Li3AuTe2 (I4132)

This crystal was derived from Ag3AuTe2 (I4132) by replacing Ag by Li.

r2SCAN: meta-GGA DFT (VASP), gave the structure
HSE06: hybrid DFT (VASP), at the r2SCAN geometry
PBEsol: plane-wave DFT (VASP), relaxed for itself
SevenNet-0: machine-learned potential, relaxed for itself

Computing times, on virtual CPUs of a shared Intel Xeon server
Method | k-points | One run
r2SCAN (VASP) | 5×5×5 | not given
r2SCAN (GPAW) | 5×5×5 | 12 min on 6 CPUs
PBEsol (VASP) | 5×5×5 | not given
HSE06 (VASP) | 3×3×3 | not given
SevenNet-0 | n/a | under 1 s on 1 CPU
One run is the wall time to compute the 24-atom cell from scratch, at fixed geometry with those k-points, plus any analysis of its bands, orbitals and charges, which differs between methods.

Spin-orbit coupling is left out of the properties listed below, though the crystal holds Te.

Cubic, I4132 (No. 214), with a = 10.382 Å
Li 24f (0, 1/4, 0.3693)
Te 16e (0.2688, 0.2688, 0.2688)
Au 8a (0.1250, 0.1250, 0.1250)

At 0 K, SevenNet-0 finds no imaginary vibration at the zone centre.

Property | r2SCAN | HSE06 | PBEsol | SevenNet-0
Band gap (eV) | 2.03 | 2.33 | 1.41 | n/a
Formation energy (eV/atom) | −0.895 | n/a | −0.747 | −0.778
Volume per atom (Å³) | 23.31 | n/a | 22.14 | 23.88
Bulk modulus (GPa) | n/a | n/a | n/a | 11
Harmonic-mean electron mass (m_e) | 0.409 | n/a | 0.378 | n/a

In r2SCAN the gap is direct; the valence edge is mainly Te p.